Relaxed structures: In2AlN3

Biaxial strain was applied to In2AlN3 in the (100) plane. Positive strain is tensile. Indices refer to the conventional cell of the ordered crystal (Cmc21). The atoms and the rest of the lattice relaxed, so that the only stress is the imposed one.

In2AlN3 (Cmc21), +0.75% biaxial strain in the (100) plane, relaxed in PBEsol (Quantum ESPRESSO):
{"group": "Cmc2_1", "cell": {"a": 3.342, "b": 17.766, "c": 5.533}, "sites": [["Al", "4a", 0, 0.3887, 0.5031], ["In", "4a", 0, 0.0538, 0.5037], ["In", "4a", 0, 0.2774, 0.0001], ["N", "4a", 0, 0.0644, 0.8985], ["N", "4a", 0, 0.2886, 0.3874], ["N", "4a", 0, 0.3888, 0.8471]]}

In2AlN3 (Cmc21), +1.5% biaxial strain in the (100) plane, relaxed in PBEsol (Quantum ESPRESSO):
{"group": "Cmc2_1", "cell": {"a": 3.324, "b": 17.899, "c": 5.575}, "sites": [["Al", "4a", 0, 0.3885, 0.5035], ["In", "4a", 0, 0.0537, 0.5039], ["In", "4a", 0, 0.2776, 0.0012], ["N", "4a", 0, 0.064, 0.8979], ["N", "4a", 0, 0.2889, 0.3871], ["N", "4a", 0, 0.3883, 0.8465]]}

In2AlN3 (Cmc21), +2.25% biaxial strain in the (100) plane, relaxed in PBEsol (Quantum ESPRESSO):
{"group": "Cmc2_1", "cell": {"a": 3.308, "b": 18.031, "c": 5.616}, "sites": [["Al", "4a", 0, 0.3884, 0.5038], ["In", "4a", 0, 0.0536, 0.504], ["In", "4a", 0, 0.2778, 0.0022], ["N", "4a", 0, 0.0637, 0.8973], ["N", "4a", 0, 0.2892, 0.3868], ["N", "4a", 0, 0.3879, 0.8459]]}

In2AlN3 (Cmc21), +2.25% biaxial strain in the (100) plane, other dimensions held, relaxed in PBEsol (Quantum ESPRESSO):
{"group": "Cmc2_1", "cell": {"a": 3.362, "b": 18.031, "c": 5.616}, "sites": [["Al", "4a", 0, 0.3884, 0.5036], ["In", "4a", 0, 0.0538, 0.5029], ["In", "4a", 0, 0.2774, 0.0013], ["N", "4a", 0, 0.0642, 0.8979], ["N", "4a", 0, 0.2887, 0.3876], ["N", "4a", 0, 0.3883, 0.8468]]}
